Hexagonal Ru2Co3Cu5 from first principles

The starting structure is that of Co (P6_3/mmc), with 1/2 of the Co replaced by Cu and 1/5 of the Co replaced by Ru in one ordered arrangement.

How was it computed?
GPAW relaxed the cell in PBE, with GPAW's PBE PAW data sets, plane waves to 650 eV, Gaussian smearing of 0.1 eV. A copy was also relaxed with the machine-learned potential PET-OMat-S.

Computing times, on virtual CPUs of a shared server
Method | k-points | One run
PBE (GPAW) | 14×14×2 | 4.8 min on 8 CPUs
PET-OMat-S | n/a | under 1 s on 1 CPU
One run is the wall time to compute the 10-atom cell from scratch, at fixed geometry with those k-points, plus any analysis of its bands, orbitals and charges, which differs between methods.

The density of states is a broadened average over interpolated bands, and can be 20% or more from the value at the Fermi level itself. The spins were started parallel, and another order may lie lower. The k-mesh alone can make changes of about 3% in the density of states, so its trend here is hardly resolved.

Where are the atoms?
{"space_group": "P-6m2 (No. 187)", "abc_angstrom": [2.605, 2.605, 20.702], "angles": [90, 90, 120], "sites": [["Co", "2h", 0.3333, 0.6667, 0.1982], ["Co", "1c", 0.3333, 0.6667, 0], ["Cu", "2i", 0.6667, 0.3333, 0.2982], ["Cu", "2h", 0.3333, 0.6667, 0.3994], ["Cu", "1f", 0.6667, 0.3333, 0.5], ["Ru", "2i", 0.6667, 0.3333, 0.1001]]}

What is known of its stability?
At 0 K, PET-OMat-S finds no imaginary vibration at the zone centre. In PBE it is unstable against its elements.

What does the calculation predict?
Property | Method and value
Formation energy (eV/atom) | PBE gives 0.103, PET-OMat-S gives 0.104
Spin moment per atom (μB) | PBE gives 0.38
Volume per atom (Å³) | PBE gives 12.16, PET-OMat-S gives 12.02
Bulk modulus (GPa) | PET-OMat-S gives 164
Density of states at E_F (states/eV per atom) | PBE gives 0.83

It has no band gap in PBE, and the states at the Fermi level are mainly Co d and Ru d.